Relaxed structures: Ca4MgSe5

In Ca4MgSe5, every Ca atom was replaced by Cd or Ba. Each began in the structure of Ca4MgSe5, and the atoms and the lattice relaxed within its symmetry.

Cd4MgSe5 (R-3m), relaxed in PBEsol:
{"group": "R-3m", "cell": {"a": 3.956, "c": 48.506}, "sites": [["Cd", "6c", 0, 0, 0.2004], ["Cd", "6c", 0, 0, 0.3989], ["Mg", "3a", 0, 0, 0], ["Se", "3b", 0, 0, 0.5], ["Se", "6c", 0, 0, 0.0992], ["Se", "6c", 0, 0, 0.3017]]}

Cd4MgSe5 (R-3m), relaxed in r2SCAN:
{"group": "R-3m", "cell": {"a": 3.992, "c": 48.924}, "sites": [["Cd", "6c", 0, 0, 0.2004], ["Cd", "6c", 0, 0, 0.3988], ["Mg", "3a", 0, 0, 0], ["Se", "3b", 0, 0, 0.5], ["Se", "6c", 0, 0, 0.0991], ["Se", "6c", 0, 0, 0.3019]]}

Ba4MgSe5 (R-3m), relaxed in HSE06:
{"group": "R-3m", "cell": {"a": 4.531, "c": 55.506}, "sites": [["Ba", "6c", 0, 0, 0.2022], ["Ba", "6c", 0, 0, 0.3934], ["Mg", "3a", 0, 0, 0], ["Se", "3b", 0, 0, 0.5], ["Se", "6c", 0, 0, 0.0956], ["Se", "6c", 0, 0, 0.3086]]}

Cd4MgSe5 (R-3m), held on the lattice of Ca4MgSe5, relaxed in HSE06:
{"group": "R-3m", "cell": {"a": 4.134, "c": 50.664}, "sites": [["Cd", "6c", 0, 0, 0.2004], ["Cd", "6c", 0, 0, 0.399], ["Mg", "3a", 0, 0, 0], ["Se", "3b", 0, 0, 0.5], ["Se", "6c", 0, 0, 0.0992], ["Se", "6c", 0, 0, 0.3016]]}

Cd4MgSe5 (R-3m), held on the lattice of Ca4MgSe5, relaxed in PBEsol:
{"group": "R-3m", "cell": {"a": 4.092, "c": 50.103}, "sites": [["Cd", "6c", 0, 0, 0.2003], ["Cd", "6c", 0, 0, 0.3991], ["Mg", "3a", 0, 0, 0], ["Se", "3b", 0, 0, 0.5], ["Se", "6c", 0, 0, 0.0994], ["Se", "6c", 0, 0, 0.3013]]}

Cd4MgSe5 (R-3m), held on the lattice of Ca4MgSe5, relaxed in r2SCAN:
{"group": "R-3m", "cell": {"a": 4.131, "c": 50.64}, "sites": [["Cd", "6c", 0, 0, 0.2003], ["Cd", "6c", 0, 0, 0.399], ["Mg", "3a", 0, 0, 0], ["Se", "3b", 0, 0, 0.5], ["Se", "6c", 0, 0, 0.0993], ["Se", "6c", 0, 0, 0.3016]]}
